Relaxed structures: SnZr2CGe2

In SnZr2CGe2, every Sn atom was replaced by Nb, Hf or Pb. Each began in the structure of SnZr2CGe2, and the atoms and the lattice relaxed within its symmetry.

PbZr2CGe2 (I-4m2), held on the lattice of SnZr2CGe2, relaxed in PBEsol (VASP):
{"group": "I-4m2", "cell": {"a": 3.978, "c": 17.623}, "sites": [["C", "2d", 0, 0.5, 0.75], ["Ge", "4f", 0, 0.5, 0.101], ["Pb", "2a", 0, 0, 0], ["Zr", "4e", 0, 0, 0.2987]]}
